Relaxed structures: Zr3CN

In Zr3CN, one N atom in 6 was replaced by O or P. All runs used one cell of 30 atoms, in which the atoms and the lattice relaxed.

O substituting for N in Zr3CN (R3c), 1 in 6, relaxed in r2SCAN (VASP):
30
Lattice="2.8512 4.9385 0 2.8512 -4.9385 0 0 0 -15.9428" pbc="T T T"
N 2.851 -1.646 -15.866
Zr 1.941 0.037 -14.617
Zr 4.7 1.662 -14.617
Zr 1.913 3.24 -14.617
C 0 0 -13.38
N 2.851 1.646 -13.204
Zr 3.855 0.02 -11.955
Zr 0.941 1.59 -11.955
Zr 3.758 3.328 -11.955
C 2.851 -1.646 -10.723
N 0 0 -10.541
Zr 1.944 -3.256 -9.298
Zr 4.699 -1.627 -9.298
Zr 1.91 -0.056 -9.298
C 2.851 1.646 -8.057
N 2.851 -1.646 -7.88
Zr 3.759 0.033 -6.641
Zr 1 1.667 -6.641
Zr 3.795 3.239 -6.641
C 0 0 -5.384
N 2.851 1.646 -5.213
Zr 1.868 0.023 -4.001
Zr 4.749 1.606 -4.001
Zr 1.937 3.31 -4.001
C 2.851 -1.646 -2.755
O 0 0 -2.561
Zr 3.768 -3.243 -1.313
Zr 1.01 -1.642 -1.313
Zr 3.776 -0.054 -1.313
C 2.851 1.646 -0.102

P substituting for N in Zr3CN (R3c), 1 in 6, relaxed in r2SCAN (VASP):
30
Lattice="2.8806 4.9893 0 2.8806 -4.9893 0 0 0 -16.1169" pbc="T T T"
C 2.881 1.663 -16.112
N 2.881 -1.663 -15.945
Zr 1.958 0.042 -14.697
Zr 4.746 1.675 -14.697
Zr 1.937 3.272 -14.697
C 0 0 -13.484
N 2.881 1.663 -13.294
Zr 3.897 0.021 -12.06
Zr 0.95 1.604 -12.06
Zr 3.795 3.365 -12.06
C 2.881 -1.663 -10.839
N 0 0 -10.643
Zr 1.965 -3.286 -9.419
Zr 4.744 -1.644 -9.419
Zr 1.933 -0.058 -9.419
C 2.881 1.663 -8.198
N 2.881 -1.663 -8.003
Zr 3.801 0.037 -6.774
Zr 1.012 1.679 -6.774
Zr 3.829 3.273 -6.774
C 0 0 -5.53
N 2.881 1.663 -5.368
Zr 1.91 -3.296 -4.162
Zr 4.78 -1.687 -4.162
Zr 1.952 -0.006 -4.162
C 2.881 -1.663 -2.801
P 0 0 -2.57
Zr 3.877 -3.148 -1.249
Zr 1.097 -1.783 -1.249
Zr 3.668 -0.058 -1.249

P substituting for N in Zr3CN (R3c), 1 in 6, relaxed in PBEsol (VASP):
30
Lattice="2.8581 4.9504 0 2.8581 -4.9504 0 0 0 -15.9479" pbc="T T T"
C 2.858 1.65 -15.934
N 2.858 -1.65 -15.767
Zr 1.945 0.039 -14.543
Zr 4.711 1.665 -14.543
Zr 1.919 3.247 -14.543
C 0 0 -13.343
N 2.858 1.65 -13.152
Zr 3.865 0.022 -11.933
Zr 0.944 1.592 -11.933
Zr 3.765 3.337 -11.933
C 2.858 -1.65 -10.725
N 0 0 -10.533
Zr 1.95 -3.263 -9.321
Zr 4.709 -1.63 -9.321
Zr 1.916 -0.057 -9.321
C 2.858 1.65 -8.111
N 2.858 -1.65 -7.922
Zr 3.772 0.034 -6.704
Zr 1.002 1.666 -6.704
Zr 3.8 3.25 -6.704
C 0 0 -5.461
N 2.858 1.65 -5.322
Zr 1.891 -3.264 -4.119
Zr 4.74 -1.681 -4.119
Zr 1.944 -0.005 -4.119
C 2.858 -1.65 -2.772
P 0 0 -2.547
Zr 3.849 -3.12 -1.24
Zr 1.09 -1.773 -1.24
Zr 3.635 -0.057 -1.24
